Cubic Sr2Au6Sn from first principles

The starting structure is a calculated one from the Alexandria database (agm005665291).

VASP relaxed the cell in r2SCAN, with PBE PAW potentials (Sr_sv, Sn_d, Au), a 500 eV cutoff, Gaussian smearing of 0.1 eV. A copy was also relaxed with PBEsol (VASP) and the machine-learned potential PET-MAD-S 1.6.

Computing times, on virtual CPUs of a shared Intel Xeon server
Method | k-points | One run
r2SCAN (VASP) | 5×5×5 | not given
r2SCAN (GPAW) | 5×5×5 | 2.5 min on 6 CPUs
PBEsol (VASP) | 5×5×5 | not given
TPSS (VASP) | 5×5×5 | not given
MS1 (VASP) | 5×5×5 | not given
HSE06 (VASP) | 6×6×6 | not given
PET-MAD-S 1.6 | n/a | under 1 s on 1 CPU
One run is the wall time to compute the 9-atom cell from scratch, at fixed geometry with those k-points, plus any analysis of its bands, orbitals and charges, which differs between methods. HSE06 (VASP) takes its exact exchange from every second k-point along each axis.

A machine-learned potential finds that this structure, once disturbed, distorts and gains at least 14 meV per atom. The density of states is a broadened average over interpolated bands, and can be 20% or more from the value at the Fermi level itself.

The crystal is cubic (Fm-3m). Its primitive cell in extended XYZ format, in Å:
9
Lattice="0 4.756 4.756 4.756 0 4.756 4.756 4.756 0" pbc="T T T"
Sr 2.378 2.378 2.378
Sr 7.134 7.134 7.134
Sn 0 0 0
Au 2.719 4.756 4.756
Au 6.793 4.756 4.756
Au 4.756 2.719 4.756
Au 4.756 6.793 4.756
Au 4.756 4.756 2.719
Au 4.756 4.756 6.793

Method | Formation energy (eV/atom) | Volume per atom (Å³) | Bulk modulus (GPa) | Density of states at E_F (states/eV per atom)
r2SCAN | −0.570 | 23.91 | n/a | 0.35
PBEsol | −0.491 | 23.15 | n/a | 0.36
PET-MAD-S 1.6 | −0.556 | 23.93 | 67 | n/a

It has no band gap in r2SCAN, and the states at the Fermi level are mainly Au p and Au d. It has none in HSE06 either.

At 0 K, PET-MAD-S 1.6 finds a vibration that is very soft or unstable.